Relaxed structures: BaRuO4

In BaRuO4, one O atom in 16 (site 4 of 4) was replaced by N, F or S. All runs used one cell of 24 atoms, in which the atoms and the lattice relaxed.

BaRuO4 (P21/c), spin-polarized, relaxed in HSE06:
{"group": "P2_1/c", "cell": {"a": 7.295, "b": 7.867, "c": 9.103, "beta": 126.49}, "sites": [["Ba", "4e", 0.179, 0.1546, 0.2787], ["O", "4e", 0.1133, 0.6632, 0.6124], ["O", "4e", 0.1922, 0.5032, 0.2488], ["O", "4e", 0.3285, 0.6128, 0.019], ["O", "4e", 0.4109, 0.221, 0.1272], ["Ru", "4e", 0.3078, 0.6661, 0.1967]]}

BaRuO4 (P21/c), spin-polarized, relaxed in PBEsol:
{"group": "P2_1/c", "cell": {"a": 7.183, "b": 7.78, "c": 8.962, "beta": 126.28}, "sites": [["Ba", "4e", 0.1751, 0.1557, 0.2789], ["O", "4e", 0.1046, 0.6594, 0.6098], ["O", "4e", 0.1933, 0.5013, 0.2506], ["O", "4e", 0.3273, 0.6199, 0.0119], ["O", "4e", 0.4027, 0.2256, 0.1267], ["Ru", "4e", 0.3084, 0.6697, 0.1967]]}

BaRuO4 (P21/c), spin-polarized, relaxed in r2SCAN:
{"group": "P2_1/c", "cell": {"a": 7.262, "b": 7.826, "c": 9.083, "beta": 126.7}, "sites": [["Ba", "4e", 0.1712, 0.157, 0.2771], ["O", "4e", 0.108, 0.6603, 0.6124], ["O", "4e", 0.1969, 0.5028, 0.2508], ["O", "4e", 0.3224, 0.6208, 0.0113], ["O", "4e", 0.4036, 0.2258, 0.1271], ["Ru", "4e", 0.3101, 0.6695, 0.1966]]}

BaRuO4 (P21/c), spin-polarized, relaxed in r2SCAN+rVV10:
{"group": "P2_1/c", "cell": {"a": 7.21, "b": 7.762, "c": 9.038, "beta": 126.97}, "sites": [["Ba", "4e", 0.1651, 0.1575, 0.2752], ["O", "4e", 0.108, 0.6589, 0.6131], ["O", "4e", 0.2022, 0.5019, 0.2531], ["O", "4e", 0.3208, 0.6244, 0.0082], ["O", "4e", 0.3969, 0.2283, 0.1256], ["Ru", "4e", 0.3139, 0.6708, 0.1977]]}

BaRuO4 (P21/c), spin-polarized, relaxed in PBE0:
{"group": "P2_1/c", "cell": {"a": 7.292, "b": 7.863, "c": 9.095, "beta": 126.46}, "sites": [["Ba", "4e", 0.1792, 0.1547, 0.2789], ["O", "4e", 0.113, 0.6631, 0.6124], ["O", "4e", 0.1919, 0.5031, 0.2484], ["O", "4e", 0.3284, 0.6132, 0.0187], ["O", "4e", 0.4111, 0.2207, 0.1274], ["Ru", "4e", 0.3075, 0.6662, 0.1966]]}

N substituting for O (site 4 of 4) in BaRuO4 (P21/c), 1 in 16, spin-polarized, relaxed in HSE06:
24
Lattice="-7.2982 0.0333 0.0449 -1.8228 0.0494 -7.3467 0.0359 -7.8532 0.0441" pbc="T T T"
O -6.808 -3.026 -7.136
O -8.856 -1.201 -6.472
N -6.648 -6.077 -6.326
Ru -7.938 -2.577 -5.861
Ba -4.349 -2.708 -5.683
O -1.781 -3.88 -5.527
O -4.574 0.007 -5.383
Ba -2.024 -6.618 -5.199
Ru -5.711 -6.566 -5.073
O -6.855 -2.151 -4.555
O -4.752 -5.176 -4.47
O -6.84 -6.877 -3.728
O -2.243 -0.848 -3.479
O -4.335 -2.6 -2.811
O -2.243 -5.635 -2.712
Ru -3.386 -1.246 -2.195
Ba -7.094 -1.14 -2.007
O -7.333 -3.882 -1.765
O -4.524 0.03 -1.832
Ba -4.767 -5.076 -1.696
Ru -1.153 -5.197 -1.411
O -2.312 -1.671 -0.887
O -0.219 -6.541 -0.758
O -2.314 -4.738 -0.172

N substituting for O (site 4 of 4) in BaRuO4 (P21/c), 1 in 16, spin-polarized, relaxed in PBEsol:
24
Lattice="-7.1732 0.0224 0.0211 -1.815 0.035 -7.2473 0.024 -7.7739 0.0315" pbc="T T T"
O -6.709 -2.952 -7.12
O -1.635 -1.218 -6.446
N -6.633 -6.003 -6.265
Ru -7.825 -2.54 -5.796
Ba -4.261 -2.674 -5.636
O -1.771 -3.866 -5.419
O -4.525 -0.013 -5.304
Ba -2.035 -6.555 -5.164
Ru -5.652 -6.469 -4.999
O -6.699 -2.09 -4.515
O -4.65 -5.09 -4.415
O -6.774 -6.74 -3.617
O -2.172 -0.907 -3.505
O -4.315 -2.613 -2.81
O -2.287 -5.652 -2.694
Ru -3.324 -1.27 -2.194
Ba -6.942 -1.163 -1.996
O -4.43 -7.745 -1.782
O -7.218 -3.857 -1.816
Ba -4.723 -5.056 -1.659
Ru -1.14 -5.197 -1.43
O -2.218 -1.693 -0.889
O -0.17 -6.516 -0.735
O -2.29 -4.743 -0.15

N substituting for O (site 4 of 4) in BaRuO4 (P21/c), 1 in 16, spin-polarized, relaxed in r2SCAN:
24
Lattice="-7.2554 0.0275 0.0642 -1.7924 0.0354 -7.2954 0.0295 -7.8165 0.0305" pbc="T T T"
O -6.762 -2.95 -7.146
O -1.589 -1.222 -6.468
N -6.676 -6.007 -6.268
Ru -7.858 -2.551 -5.805
Ba -4.251 -2.68 -5.638
O -1.729 -3.875 -5.469
O -4.572 0 -5.351
Ba -2.053 -6.577 -5.203
Ru -5.695 -6.505 -5.028
O -6.747 -2.108 -4.513
O -4.683 -5.132 -4.439
O -6.789 -6.783 -3.626
O -2.213 -0.915 -3.519
O -4.338 -2.617 -2.789
O -2.288 -5.668 -2.697
Ru -3.334 -1.278 -2.184
Ba -6.986 -1.171 -1.962
O -7.319 -3.876 -1.767
O -4.461 0.021 -1.792
Ba -4.795 -5.09 -1.67
Ru -1.163 -5.216 -1.415
O -2.233 -1.714 -0.883
O -0.171 -6.544 -0.767
O -2.288 -4.795 -0.107

N substituting for O (site 4 of 4) in BaRuO4 (P21/c), 1 in 16, spin-polarized, relaxed in r2SCAN+rVV10:
24
Lattice="-7.2061 0.0278 0.0916 -1.752 0.0345 -7.2232 0.0297 -7.7536 0.0292" pbc="T T T"
O -6.679 -2.889 -7.085
O -1.549 -1.197 -6.395
N -6.658 -5.929 -6.194
Ru -7.759 -2.524 -5.72
Ba -4.166 -2.653 -5.558
O -1.676 -3.851 -5.415
O -4.555 -0.003 -5.314
Ba -2.057 -6.519 -5.169
Ru -5.663 -6.439 -4.97
O -4.633 -5.081 -4.384
O -6.644 -2.092 -4.431
O -6.739 -6.704 -3.55
O -2.187 -0.934 -3.504
O -2.299 -5.628 -2.677
O -4.303 -2.604 -2.743
Ru -3.28 -1.276 -2.142
Ba -6.894 -1.167 -1.905
O -4.366 -7.726 -1.708
O -7.281 -3.839 -1.722
Ba -4.784 -5.054 -1.642
Ru -1.166 -5.186 -1.403
O -2.168 -1.721 -0.857
O -7.366 -6.482 -0.676
O -2.27 -4.798 -0.066

N substituting for O (site 4 of 4) in BaRuO4 (P21/c), 1 in 16, spin-polarized, relaxed in PBE0:
24
Lattice="-7.2926 0.032 0.0447 -1.8216 0.0482 -7.3425 0.0345 -7.8466 0.0432" pbc="T T T"
O -6.807 -3.02 -7.137
O -8.856 -1.202 -6.469
N -6.646 -6.066 -6.32
Ru -7.933 -2.574 -5.859
Ba -4.344 -2.706 -5.681
O -1.78 -3.877 -5.524
O -4.575 0.005 -5.379
Ba -2.028 -6.611 -5.198
Ru -5.71 -6.56 -5.069
O -6.849 -2.149 -4.555
O -4.746 -5.172 -4.468
O -6.839 -6.868 -3.722
O -2.24 -0.853 -3.482
O -4.336 -2.597 -2.81
O -2.243 -5.635 -2.709
Ru -3.381 -1.247 -2.196
Ba -7.083 -1.143 -2.006
O -7.33 -3.882 -1.766
O -4.517 0.03 -1.831
Ba -4.766 -5.073 -1.696
Ru -1.152 -5.197 -1.41
O -2.308 -1.673 -0.888
O -0.213 -6.538 -0.758
O -2.311 -4.741 -0.169

F substituting for O (site 4 of 4) in BaRuO4 (P21/c), 1 in 16, spin-polarized, relaxed in HSE06:
24
Lattice="-7.3313 -0.0589 -0.0238 -1.9011 -0.088 -7.3487 -0.0629 -7.8165 -0.0776" pbc="T T T"
O -6.889 -3.285 -7.13
F -7.021 -6.535 -6.571
O -8.997 -1.435 -6.632
Ru -8.044 -2.726 -5.917
O -4.718 -7.849 -5.749
Ba -4.423 -2.778 -5.732
O -1.824 -3.942 -5.458
Ba -2.188 -6.656 -5.396
Ru -5.768 -6.632 -5.052
O -6.947 -2.21 -4.654
O -4.762 -5.318 -4.455
O -7.159 -6.922 -4.003
O -2.395 -0.972 -3.621
O -4.442 -2.714 -2.845
O -2.33 -5.675 -2.735
Ru -3.486 -1.343 -2.287
Ba -7.207 -1.211 -2.13
O -4.64 -0.062 -1.986
O -7.419 -3.956 -1.919
Ba -4.845 -5.178 -1.621
Ru -1.206 -5.183 -1.497
O -2.392 -1.698 -0.976
O -7.517 -6.557 -0.921
O -2.254 -4.782 -0.138

F substituting for O (site 4 of 4) in BaRuO4 (P21/c), 1 in 16, spin-polarized, relaxed in PBEsol:
24
Lattice="-7.217 -0.0942 -0.0346 -1.8828 -0.1196 -7.2423 -0.1004 -7.7097 -0.1016" pbc="T T T"
O -6.796 -3.235 -7.073
F -6.993 -6.635 -6.482
O -1.742 -1.354 -6.538
Ru -7.958 -2.706 -5.823
O -4.705 -7.761 -5.713
Ba -4.363 -2.745 -5.668
Ba -2.238 -6.595 -5.353
O -1.821 -3.932 -5.354
Ru -5.732 -6.526 -4.97
O -6.803 -2.166 -4.597
O -4.698 -5.247 -4.373
O -7.156 -6.803 -3.935
O -2.325 -1.071 -3.657
O -4.432 -2.747 -2.824
O -2.375 -5.667 -2.723
Ru -3.425 -1.383 -2.288
O -4.665 -7.774 -2.113
Ba -7.064 -1.235 -2.116
O -7.302 -3.936 -1.972
Ba -4.804 -5.153 -1.548
Ru -1.206 -5.14 -1.518
O -2.305 -1.707 -0.969
O -7.355 -6.521 -0.92
O -2.238 -4.753 -0.115

F substituting for O (site 4 of 4) in BaRuO4 (P21/c), 1 in 16, spin-polarized, relaxed in r2SCAN:
24
Lattice="-7.291 -0.1024 -0.0205 -1.8877 -0.1295 -7.3007 -0.1091 -7.7684 -0.1098" pbc="T T T"
O -6.882 -3.267 -7.131
O -1.748 -1.393 -6.57
F -7.073 -6.645 -6.542
Ru -8.012 -2.744 -5.855
O -4.766 -7.822 -5.754
Ba -4.371 -2.768 -5.705
Ba -2.247 -6.648 -5.403
O -1.792 -3.964 -5.381
Ru -5.787 -6.591 -4.999
O -6.87 -2.185 -4.631
O -4.756 -5.287 -4.421
O -7.197 -6.873 -3.951
O -2.365 -1.096 -3.686
O -4.461 -2.763 -2.823
O -2.397 -5.735 -2.734
Ru -3.45 -1.395 -2.307
O -4.707 -7.846 -2.16
Ba -7.12 -1.275 -2.102
O -7.415 -3.994 -1.991
Ba -4.868 -5.205 -1.574
Ru -1.233 -5.194 -1.533
O -2.347 -1.712 -0.976
O -7.457 -6.584 -0.93
O -2.245 -4.789 -0.124

F substituting for O (site 4 of 4) in BaRuO4 (P21/c), 1 in 16, spin-polarized, relaxed in PBE0:
24
Lattice="-7.3264 -0.059 -0.0238 -1.8999 -0.0882 -7.3434 -0.063 -7.8123 -0.0778" pbc="T T T"
O -6.885 -3.279 -7.128
F -7.019 -6.53 -6.566
O -8.995 -1.433 -6.627
Ru -8.038 -2.722 -5.913
O -4.716 -7.845 -5.744
Ba -4.417 -2.776 -5.728
O -1.821 -3.94 -5.454
Ba -2.188 -6.652 -5.392
Ru -5.764 -6.628 -5.047
O -6.941 -2.205 -4.651
O -4.756 -5.315 -4.452
O -7.154 -6.915 -3.995
O -2.393 -0.977 -3.623
O -4.442 -2.714 -2.843
O -2.33 -5.676 -2.733
Ru -3.483 -1.345 -2.286
Ba -7.2 -1.211 -2.128
O -4.637 -0.062 -1.988
O -7.416 -3.955 -1.92
Ba -4.844 -5.177 -1.619
Ru -1.206 -5.182 -1.496
O -2.39 -1.698 -0.975
O -7.51 -6.554 -0.919
O -2.254 -4.781 -0.137

S substituting for O (site 4 of 4) in BaRuO4 (P21/c), 1 in 16, spin-polarized, relaxed in HSE06:
24
Lattice="-7.3708 -0.234 0.1151 -1.7623 -0.1434 -7.4229 -0.2533 -7.8568 -0.0832" pbc="T T T"
O -7.114 -3.368 -7.212
S -6.583 -7.193 -6.651
O -1.867 -1.5 -6.574
Ba -4.577 -2.854 -5.992
Ru -8.177 -3.011 -5.839
O -1.871 -4.103 -5.569
Ba -2.17 -6.82 -5.388
Ru -5.782 -7.058 -4.665
O -4.33 -0.525 -4.683
O -4.959 -5.517 -4.567
O -7.047 -2.516 -4.611
O -7.247 -7.206 -3.728
O -2.018 -0.902 -3.473
O -4.424 -2.644 -2.963
O -2.365 -5.672 -2.846
Ru -3.528 -1.169 -2.599
O -4.85 -7.69 -2.233
Ba -4.755 -4.999 -1.752
O -7.45 -4.245 -1.845
Ba -7.286 -1.475 -1.829
Ru -1.25 -5.248 -1.566
O -2.73 -1.586 -1.067
O -0.49 -6.627 -0.795
O -2.398 -4.648 -0.36

S substituting for O (site 4 of 4) in BaRuO4 (P21/c), 1 in 16, spin-polarized, relaxed in r2SCAN:
24
Lattice="-7.2897 -0.2474 0.124 -1.7328 -0.1594 -7.3629 -0.2662 -7.8159 -0.0961" pbc="T T T"
O -7.085 -3.343 -7.15
S -6.526 -7.223 -6.601
O -1.901 -1.462 -6.517
Ba -4.501 -2.876 -5.943
Ru -8.094 -2.949 -5.719
Ba -2.222 -6.749 -5.4
O -1.856 -4.045 -5.41
Ru -5.747 -7.046 -4.595
O -4.268 -0.565 -4.63
O -4.897 -5.494 -4.544
O -6.897 -2.436 -4.544
O -7.239 -7.107 -3.654
O -1.944 -0.977 -3.512
O -4.375 -2.687 -2.925
O -2.427 -5.747 -2.838
Ru -3.463 -1.194 -2.609
O -4.84 -7.67 -2.26
O -7.413 -4.219 -1.956
Ba -7.129 -1.494 -1.791
Ba -4.762 -5.024 -1.703
Ru -1.234 -5.264 -1.633
O -2.656 -1.58 -1.051
O -7.659 -6.828 -0.701
O -2.331 -4.693 -0.337

S substituting for O (site 4 of 4) in BaRuO4 (P21/c), 1 in 16, spin-polarized, relaxed in r2SCAN+rVV10:
24
Lattice="-7.1579 -0.225 0.0038 -1.8223 -0.0947 -7.2584 -0.2428 -7.6769 -0.0379" pbc="T T T"
O -7.239 -3.314 -6.921
S -6.426 -7.045 -6.494
O -2.03 -1.293 -6.449
Ba -4.604 -2.797 -5.934
Ru -8.181 -2.65 -5.51
Ba -2.268 -6.461 -5.347
O -2.021 -3.777 -4.998
O -6.78 -2.139 -4.56
O -4.224 -0.52 -4.641
Ru -5.7 -6.871 -4.464
O -4.837 -5.331 -4.447
O -1.922 -1.13 -3.665
O -7.241 -6.843 -3.569
O -4.416 -2.613 -2.919
O -2.458 -5.901 -2.705
Ru -3.447 -1.147 -2.709
O -4.837 -7.484 -2.32
O -7.253 -4.189 -2.312
Ba -7.034 -1.518 -1.864
Ru -1.09 -5.301 -1.751
Ba -4.641 -4.902 -1.601
O -2.652 -1.49 -1.135
O -7.299 -6.662 -0.778
O -2.074 -4.58 -0.416

S substituting for O (site 4 of 4) in BaRuO4 (P21/c), 1 in 16, spin-polarized, relaxed in PBE0:
24
Lattice="-7.3605 -0.2276 0.1104 -1.7647 -0.133 -7.4163 -0.2462 -7.8521 -0.074" pbc="T T T"
O -7.104 -3.34 -7.208
S -6.575 -7.184 -6.648
O -1.872 -1.488 -6.564
Ba -4.566 -2.839 -5.984
Ru -8.167 -2.989 -5.833
O -1.869 -4.091 -5.564
Ba -2.172 -6.804 -5.379
Ru -5.776 -7.04 -4.664
O -4.33 -0.51 -4.678
O -4.947 -5.502 -4.567
O -7.042 -2.499 -4.602
O -7.232 -7.18 -3.714
O -2.016 -0.895 -3.471
O -4.423 -2.635 -2.963
O -2.36 -5.664 -2.842
Ru -3.521 -1.165 -2.592
O -4.833 -7.685 -2.207
O -7.434 -4.236 -1.84
Ba -7.271 -1.469 -1.831
Ba -4.748 -4.989 -1.748
Ru -1.244 -5.247 -1.562
O -2.717 -1.596 -1.067
O -0.486 -6.626 -0.789
O -2.392 -4.651 -0.353
